Orthorhombic Ni7Zn5C3 from first principles

The starting structure is that of Rh7Zn5B3 (Pmma), with Rh replaced by Ni, and B replaced by C.

Method
VASP relaxed the atoms and the lattice in PBE, with PBE PAW potentials (C, Ni_pv, Zn), a 520 eV cutoff, Gaussian smearing of 0.1 eV and 3×10×2 k-points along the computed cell's own vectors. The spins are collinear and spin–orbit coupling is left out, so no moment has an orbital part. An atom's moment is the part within a sphere round it, so the atoms' moments needn't add up to the cell's.

Computing times, on virtual CPUs of a shared Intel Xeon server
Method | k-points | Work | Runs | Total CPU time
PBE (VASP) | 3×10×2 | 1 cell of 30 atoms, relaxed | 5 | 12 h
A total includes any relaxation, mostly from another method's geometry, and further runs for band edges, spin states, other properties or references, whose cells and meshes can differ.

The PBE formation energy is against the pure elements, each relaxed by the same method, and has no fitted corrections. In a test on known compounds, such values lay typically 0.05 eV per atom from measured enthalpies, and over 0.18 in one case of ten.

Results
Net spin moment of the 30-atom cell: PBE gives 0.00 μB
Formation energy: PBE gives 0.096 eV/atom
Volume: PBE gives 10.83 Å³ per atom

In PBE the state given has no atom with a moment of 0.1 μB or more, and no gap or one of under 0.1 eV. Its spins started with sizes of 1.5 μB on Ni. The crystal was first relaxed from a start with parallel spins, and two other patterns of signs were then tried at that geometry. Both ended with much the same moments as the first. An order that wasn't tried may lie lower. The relaxation kept the symmetry of the atoms and their starting spins. Any distortions of under 0.02 Å were then averaged out.

As the formation energy is positive, the crystal is unstable against its elements in this method.

Structure
The crystal is orthorhombic, Pmma (No. 51), with a = 10.200 Å, b = 2.667 Å, c = 11.940 Å. These and the sites are of the conventional cell, and the computed one has 30 atoms.

Element | Site | Position | Spin moment in PBE (μB)
C | 2f | 3/4, 1/2, 0.0622 | 0.00
C | 4j | 0.1155, 1/2, 0.4230 | 0.00
Ni | 2c | 0, 0, 1/2 | 0.00
Ni | 2e | 3/4, 0, 0.1846 | 0.00
Ni | 2e | 1/4, 0, 0.4736 | 0.00
Ni | 4i | 0.1307, 0, 0.0005 | 0.00
Ni | 4i | 0.0996, 0, 0.3087 | 0.00
Zn | 2f | 1/4, 1/2, 0.1698 | 0.00
Zn | 4j | 0.5061, 1/2, 0.1455 | 0.00
Zn | 4j | 0.1252, 1/2, 0.6609 | 0.00